Relaxed structures: Ga3AlPAs3

In Ga3AlPAs3, every As atom was replaced by Sb or Bi. Each began in the structure of Ga3AlPAs3, and the atoms and the lattice relaxed within its symmetry.

Ga3AlPAs3 (Amm2), relaxed in HISS (our DFT code):
{"group": "Amm2", "cell": {"a": 3.954, "b": 7.909, "c": 11.184}, "sites": [["Al", "2a", 0, 0, 0.9999], ["As", "2b", 0.5, 0, 0.8748], ["As", "4d", 0, 0.2498, 0.6251], ["Ga", "2a", 0, 0, 0.4958], ["Ga", "4e", 0.5, 0.2453, 0.2521], ["P", "2b", 0.5, 0, 0.3751]]}

Ga3AlPAs3 (Amm2), relaxed in LDA (CP2K):
{"group": "Amm2", "cell": {"a": 3.938, "b": 7.877, "c": 11.138}, "sites": [["Al", "2a", 0, 0, 0.9998], ["As", "2b", 0.5, 0, 0.8751], ["As", "4d", 0, 0.2498, 0.1249], ["Ga", "2a", 0, 0, 0.4956], ["Ga", "4e", 0.5, 0.245, 0.2522], ["P", "2b", 0.5, 0, 0.3752]]}

Ga3AlPSb3 (Amm2), relaxed in PBEsol (our DFT code):
{"group": "Amm2", "cell": {"a": 4.214, "b": 8.433, "c": 11.935}, "sites": [["Al", "2a", 0, 0, 0.9997], ["Ga", "2a", 0, 0, 0.4874], ["Ga", "4e", 0.5, 0.2336, 0.2569], ["P", "2b", 0.5, 0, 0.3752], ["Sb", "2b", 0.5, 0, 0.8724], ["Sb", "4d", 0, 0.2493, 0.6258]]}

Ga3AlPSb3 (Amm2), relaxed in HSE06 (our DFT code):
{"group": "Amm2", "cell": {"a": 4.231, "b": 8.465, "c": 11.978}, "sites": [["Al", "2a", 0, 0, 0.9995], ["Ga", "2a", 0, 0, 0.4879], ["Ga", "4e", 0.5, 0.2341, 0.2566], ["P", "2b", 0.5, 0, 0.375], ["Sb", "2b", 0.5, 0, 0.873], ["Sb", "4d", 0, 0.25, 0.6256]]}

Ga3AlPSb3 (Amm2), relaxed in HISS (our DFT code):
{"group": "Amm2", "cell": {"a": 4.204, "b": 8.411, "c": 11.904}, "sites": [["Al", "2a", 0, 0, 0.9996], ["Ga", "2a", 0, 0, 0.488], ["Ga", "4e", 0.5, 0.2342, 0.2566], ["P", "2b", 0.5, 0, 0.375], ["Sb", "2b", 0.5, 0, 0.8728], ["Sb", "4d", 0, 0.2497, 0.6257]]}

Ga3AlPBi3 (Amm2), relaxed in PBEsol (our DFT code):
{"group": "Amm2", "cell": {"a": 4.317, "b": 8.653, "c": 12.273}, "sites": [["Al", "2a", 0, 0, 0.0004], ["Bi", "2b", 0.5, 0, 0.8715], ["Bi", "4d", 0, 0.248, 0.6259], ["Ga", "2a", 0, 0, 0.4826], ["Ga", "4e", 0.5, 0.2273, 0.2592], ["P", "2b", 0.5, 0, 0.3754]]}

Ga3AlPBi3 (Amm2), relaxed in HSE06 (our DFT code):
{"group": "Amm2", "cell": {"a": 4.332, "b": 8.675, "c": 12.298}, "sites": [["Al", "2a", 0, 0, 0.9994], ["Bi", "2b", 0.5, 0, 0.8724], ["Bi", "4d", 0, 0.25, 0.1256], ["Ga", "2a", 0, 0, 0.4846], ["Ga", "4e", 0.5, 0.229, 0.2587], ["P", "2b", 0.5, 0, 0.375]]}

Ga3AlPBi3 (Amm2), relaxed in HISS (our DFT code):
{"group": "Amm2", "cell": {"a": 4.3, "b": 8.612, "c": 12.209}, "sites": [["Al", "2a", 0, 0, 0.9992], ["Bi", "2b", 0.5, 0, 0.8721], ["Bi", "4d", 0, 0.25, 0.1258], ["Ga", "2a", 0, 0, 0.485], ["Ga", "4e", 0.5, 0.2294, 0.2586], ["P", "2b", 0.5, 0, 0.375]]}

Ga3AlPBi3 (Amm2), relaxed in LDA (CP2K):
{"group": "Amm2", "cell": {"a": 4.273, "b": 8.554, "c": 12.123}, "sites": [["Al", "2a", 0, 0, 0.0005], ["Bi", "2b", 0.5, 0, 0.8727], ["Bi", "4d", 0, 0.2486, 0.6257], ["Ga", "2a", 0, 0, 0.4832], ["Ga", "4e", 0.5, 0.2291, 0.2586], ["P", "2b", 0.5, 0, 0.375]]}

Ga3AlPSb3 (Amm2), held on the lattice of Ga3AlPAs3, relaxed in r2SCAN (our DFT code):
{"group": "Amm2", "cell": {"a": 3.972, "b": 7.944, "c": 11.228}, "sites": [["Al", "2a", 0, 0, 0.998], ["Ga", "2a", 0, 0, 0.4875], ["Ga", "4e", 0.5, 0.2295, 0.2575], ["P", "2b", 0.5, 0, 0.3791], ["Sb", "2b", 0.5, 0, 0.869], ["Sb", "4d", 0, 0.2484, 0.6257]]}

Ga3AlPSb3 (Amm2), held on the lattice of Ga3AlPAs3, relaxed in PBEsol (our DFT code):
{"group": "Amm2", "cell": {"a": 3.967, "b": 7.933, "c": 11.21}, "sites": [["Al", "2a", 0, 0, 0.9872], ["Ga", "2a", 0, 0, 0.4978], ["Ga", "4e", 0.5, 0.2188, 0.2583], ["P", "2b", 0.5, 0, 0.3891], ["Sb", "2b", 0.5, 0, 0.8572], ["Sb", "4d", 0, 0.2412, 0.126]]}

Ga3AlPSb3 (Amm2), held on the lattice of Ga3AlPAs3, relaxed in HSE06 (our DFT code):
{"group": "Amm2", "cell": {"a": 3.981, "b": 7.961, "c": 11.253}, "sites": [["Al", "2a", 0, 0, 0.9979], ["Ga", "2a", 0, 0, 0.4878], ["Ga", "4e", 0.5, 0.2295, 0.2574], ["P", "2b", 0.5, 0, 0.3793], ["Sb", "2b", 0.5, 0, 0.869], ["Sb", "4d", 0, 0.2488, 0.6256]]}

Ga3AlPSb3 (Amm2), held on the lattice of Ga3AlPAs3, relaxed in HISS (our DFT code):
{"group": "Amm2", "cell": {"a": 3.955, "b": 7.909, "c": 11.181}, "sites": [["Al", "2a", 0, 0, 0.9986], ["Ga", "2a", 0, 0, 0.4871], ["Ga", "4e", 0.5, 0.2303, 0.2574], ["P", "2b", 0.5, 0, 0.3785], ["Sb", "2b", 0.5, 0, 0.8696], ["Sb", "4d", 0, 0.2479, 0.6257]]}
